Relaxed structures: Ge3Si4

In Ge3Si4, one Si atom in 16 (site 6 of 8) was replaced by B, P or As. All runs used one cell of 28 atoms, in which the atoms and the lattice relaxed.

Ge3Si4 (Imm2), relaxed in PBEsol (GPAW):
{"group": "Imm2", "cell": {"a": 3.917, "b": 3.92, "c": 38.764}, "sites": [["Ge", "2a", 0, 0, 0.3585], ["Ge", "2a", 0, 0, 0.6402], ["Ge", "2b", 0, 0.5, 0.1777], ["Ge", "2b", 0, 0.5, 0.3211], ["Ge", "2b", 0, 0.5, 0.7494], ["Ge", "2b", 0, 0.5, 0.8959], ["Si", "2a", 0, 0, 0.0699], ["Si", "2a", 0, 0, 0.2134], ["Si", "2a", 0, 0, 0.5008], ["Si", "2a", 0, 0, 0.7853], ["Si", "2a", 0, 0, 0.9318], ["Si", "2b", 0, 0.5, 0.0354], ["Si", "2b", 0, 0.5, 0.4662], ["Si", "2b", 0, 0.5, 0.6043]]}

Ge3Si4 (Imm2), relaxed in LDA (CP2K):
{"group": "Imm2", "cell": {"a": 3.868, "b": 3.87, "c": 38.263}, "sites": [["Ge", "2a", 0, 0, 0.3582], ["Ge", "2a", 0, 0, 0.6407], ["Ge", "2b", 0, 0.5, 0.1779], ["Ge", "2b", 0, 0.5, 0.3211], ["Ge", "2b", 0, 0.5, 0.7495], ["Ge", "2b", 0, 0.5, 0.8953], ["Si", "2a", 0, 0, 0.0702], ["Si", "2a", 0, 0, 0.2136], ["Si", "2a", 0, 0, 0.5006], ["Si", "2a", 0, 0, 0.7854], ["Si", "2a", 0, 0, 0.9312], ["Si", "2b", 0, 0.5, 0.0354], ["Si", "2b", 0, 0.5, 0.4658], ["Si", "2b", 0, 0.5, 0.6049]]}

B substituting for Si (site 6 of 8) in Ge3Si4 (Imm2), 1 in 16, relaxed in PBEsol (GPAW):
28
Lattice="3.8759 3.8755 0 3.876 -3.8755 0 -1.9379 -1.9377 -19.1722" pbc="T T T"
Si 0 0 -18.99
Si 3.876 0 -18.989
Si 1.938 -4.065 -17.635
Si 1.938 0.19 -17.635
Si 1.938 -1.938 -16.498
B 1.938 1.938 -16.497
Si -0.191 -1.938 -15.373
Si 4.067 -1.938 -15.373
Ge 0 0 -13.955
Ge 3.876 0 -13.957
Ge 1.937 -3.84 -12.485
Ge 1.939 -0.036 -12.485
Si 1.938 1.938 -11.111
Si 1.938 -1.938 -11.044
Ge -0.017 -1.935 -9.668
Ge 3.893 -1.94 -9.668
Si 0 0 -8.252
Si 3.876 0 -8.262
Ge 1.944 -0.006 -6.857
Ge 5.808 0.006 -6.857
Ge 1.938 -1.938 -5.383
Ge 1.938 1.938 -5.395
Ge 3.879 -1.954 -3.924
Ge 3.873 1.954 -3.924
Si 0 0 -2.485
Si 3.876 0 -2.549
Si 1.972 -0.001 -1.168
Si 5.78 0.001 -1.168

B substituting for Si (site 6 of 8) in Ge3Si4 (Imm2), 1 in 16, relaxed in LDA (CP2K):
28
Lattice="3.8296 3.8263 0 3.8297 -3.8263 0 -1.9148 -1.9131 -18.9211" pbc="T T T"
Si 0 0 -18.749
Si 3.83 0 -18.748
Si 1.915 -4.014 -17.402
Si 1.915 0.188 -17.402
Si 1.915 -1.913 -16.271
B 1.915 1.913 -16.265
Si -0.186 -1.913 -15.149
Si 4.015 -1.913 -15.149
Ge 0 0 -13.748
Ge 3.83 0 -13.749
Ge 1.914 -3.792 -12.312
Ge 1.916 -0.034 -12.312
Si 1.915 1.913 -10.953
Si 1.915 -1.913 -10.892
Ge -0.015 -1.911 -9.537
Ge 3.844 -1.915 -9.537
Si 0 0 -8.14
Si 3.83 0 -8.149
Ge 1.92 -0.005 -6.767
Ge 5.74 0.005 -6.767
Ge 1.915 -1.913 -5.325
Ge 1.915 1.913 -5.335
Ge 3.832 -1.928 -3.897
Ge 3.827 1.928 -3.897
Si 0 0 -2.48
Si 3.83 0 -2.542
Si 1.949 -0.001 -1.17
Si 5.71 0.001 -1.17

P substituting for Si (site 6 of 8) in Ge3Si4 (Imm2), 1 in 16, relaxed in PBEsol (GPAW):
28
Lattice="3.9264 3.918 0 3.9312 -3.9228 0 -1.9632 -1.959 -19.183" pbc="T T T"
Si 0 0 -19.104
Si 3.929 -0.002 -19.105
Si 1.966 -3.928 -17.803
Si 1.965 0.005 -17.803
Si 1.966 -1.961 -16.51
P 1.963 1.959 -16.507
Si -0.002 -1.961 -15.233
Si 3.934 -1.962 -15.233
Ge 0 0 -13.86
Ge 3.929 -0.002 -13.86
Ge 1.967 -3.903 -12.409
Ge 1.965 -0.02 -12.409
Si 1.966 -1.961 -11.01
Si 1.963 1.959 -11.04
Ge -0.006 -1.959 -9.636
Ge 3.937 -1.964 -9.636
Si 0 0 -8.24
Si 3.929 -0.002 -8.244
Ge 1.967 -0.004 -6.859
Ge 5.89 -0.001 -6.859
Ge 1.966 -1.961 -5.406
Ge 1.963 1.959 -5.411
Ge 3.931 -1.971 -3.963
Ge 3.927 1.966 -3.963
Si 0 0 -2.555
Si 3.929 -0.002 -2.591
Si 1.986 -0.001 -1.249
Si 5.871 -0.004 -1.249

P substituting for Si (site 6 of 8) in Ge3Si4 (Imm2), 1 in 16, relaxed in LDA (CP2K):
28
Lattice="3.8782 3.8651 0 3.8817 -3.8686 0 -1.9391 -1.9326 -18.9538" pbc="T T T"
Si 0 0 -18.885
Si 3.88 -0.002 -18.885
Si 1.941 -3.873 -17.591
Si 1.94 0.005 -17.591
Si 1.941 -1.934 -16.297
P 1.939 1.933 -16.292
Si 0.001 -1.934 -15.025
Si 3.88 -1.935 -15.025
Ge 0 0 -13.671
Ge 3.88 -0.002 -13.671
Ge 1.942 -3.851 -12.25
Ge 1.94 -0.018 -12.25
Si 1.941 -1.934 -10.872
Si 1.939 1.933 -10.897
Ge -0.005 -1.933 -9.516
Ge 3.887 -1.936 -9.516
Si 0 0 -8.139
Si 3.88 -0.002 -8.143
Ge 1.943 -0.003 -6.778
Ge 5.817 -0.001 -6.778
Ge 1.941 -1.934 -5.355
Ge 1.939 1.933 -5.358
Ge 3.881 -1.943 -3.94
Ge 3.879 1.939 -3.94
Si 0 0 -2.552
Si 3.88 -0.002 -2.585
Si 1.961 -0.001 -1.253
Si 5.799 -0.003 -1.253

As substituting for Si (site 6 of 8) in Ge3Si4 (Imm2), 1 in 16, relaxed in PBEsol (GPAW):
28
Lattice="3.9413 3.925 0 3.935 -3.9187 0 -1.9706 -1.9625 -19.3256" pbc="T T T"
Si 0 0 -19.304
Si 3.938 0.003 -19.304
Si 1.967 -3.87 -18.01
Si 1.968 -0.049 -18.01
Si 1.967 -1.959 -16.635
As 1.971 1.962 -16.621
Si 0.065 -1.96 -15.278
Si 3.87 -1.959 -15.278
Ge 0 0 -13.904
Ge 3.938 0.003 -13.906
Ge 1.965 -3.923 -12.454
Ge 1.97 0.004 -12.454
Si 1.968 -1.959 -11.075
Si 1.971 1.962 -11.063
Ge 0.002 -1.961 -9.683
Ge 3.933 -1.958 -9.683
Si 0 0 -8.29
Si 3.938 0.003 -8.29
Ge 1.969 0.003 -6.91
Ge 5.907 0.003 -6.91
Ge 1.967 -1.959 -5.461
Ge 1.971 1.962 -5.458
Ge 3.936 -1.958 -4.017
Ge 3.941 1.964 -4.017
Si 0 0 -2.625
Si 3.938 0.003 -2.63
Si 1.975 0.002 -1.307
Si 5.901 0.005 -1.307

As substituting for Si (site 6 of 8) in Ge3Si4 (Imm2), 1 in 16, relaxed in LDA (CP2K):
28
Lattice="3.8922 3.8747 0 3.8864 -3.8689 0 -1.9461 -1.9374 -19.0818" pbc="T T T"
Si 0 0 -19.067
Si 3.889 0.003 -19.067
Si 1.942 -3.819 -17.781
Si 1.944 -0.05 -17.781
Si 1.943 -1.934 -16.412
As 1.946 1.937 -16.397
Si 0.066 -1.935 -15.062
Si 3.821 -1.934 -15.062
Ge 0 0 -13.709
Ge 3.889 0.003 -13.711
Ge 1.941 -3.873 -12.288
Ge 1.945 0.004 -12.288
Si 1.943 -1.934 -10.927
Si 1.946 1.937 -10.916
Ge 0.001 -1.936 -9.557
Ge 3.885 -1.933 -9.557
Si 0 0 -8.183
Si 3.889 0.003 -8.183
Ge 1.945 0.003 -6.823
Ge 5.834 0.003 -6.823
Ge 1.943 -1.934 -5.403
Ge 1.946 1.937 -5.401
Ge 3.887 -1.933 -3.989
Ge 3.891 1.939 -3.989
Si 0 0 -2.617
Si 3.889 0.003 -2.621
Si 1.95 0.002 -1.306
Si 5.828 0.004 -1.306
